Computed properties of BaCuAs (P213)

The starting structure is a calculated one from the Alexandria database (agm002146329).

Our DFT code relaxed the cell in HSE06, with our DFT code's soft PAW datasets, plane waves to 420 eV, Gaussian smearing of 0.02 eV. That geometry also served for r2SCAN+SOC (our DFT code). A copy was also relaxed with r2SCAN (our DFT code) and the machine-learned potential PET-OMAD-S+D3(BJ).

Computing times, on virtual CPUs of a shared AMD EPYC server
Method | k-points | One run
HSE06 (our DFT code) | 4×4×4 | 2 min on 4 CPUs
HSE06 (VASP) | 3×3×3 | not given
r2SCAN (our DFT code) | 4×4×4 | 49 s on 1 CPU
r2SCAN+SOC (our DFT code) | 4×4×4 | 81 s on 2 CPUs
mTASK (VASP) | 4×4×4 | not given
HSEsol (our DFT code) | 2×2×2 | 53 s on 1 CPU
PET-OMAD-S+D3(BJ) | n/a | under 1 s on 1 CPU
One run is the wall time to compute the 12-atom cell from scratch, at fixed geometry with those k-points, plus any analysis of its bands, orbitals and charges, which differs between methods. Semilocal runs correct the energies, forces and stresses of HSE06 (VASP) for a coarse k-mesh, and a single run's time leaves them out.

Property | Method and value
Band gap (eV) | HSE06 gives 1.42, r2SCAN gives 1.00, r2SCAN+SOC gives 0.99
Formation energy (eV/atom) | HSE06 gives −0.861, r2SCAN gives −0.852, PET-OMAD-S+D3(BJ) gives −0.699
Volume per atom (Å³) | HSE06 gives 25.64, r2SCAN gives 25.12, PET-OMAD-S+D3(BJ) gives 23.16
Bulk modulus (GPa) | PET-OMAD-S+D3(BJ) gives 53
Harmonic-mean electron mass (m_e) | r2SCAN gives 0.546, r2SCAN+SOC gives 0.545
Harmonic-mean hole mass (m_e) | r2SCAN gives 0.86, r2SCAN+SOC gives 0.86
Shear modulus (GPa) | PET-OMAD-S+D3(BJ) gives 19
Debye temperature from elasticity (K) | PET-OMAD-S+D3(BJ) gives 197

In HSE06 the gap is indirect.

A sample of this composition has been made, with a cell that fits P63/mmc (Mewis, 1979).

At 0 K, PBEsol in our DFT code finds no imaginary vibration at the zone centre.

{"space_group": "P213 (No. 198)", "abc_angstrom": [6.751, 6.751, 6.751], "angles": [90, 90, 90], "sites": [["Cu", "4a", 0.3925, 0.3925, 0.3925], ["As", "4a", 0.1773, 0.3227, 0.6773], ["Ba", "4a", 0.1004, 0.1004, 0.1004]]}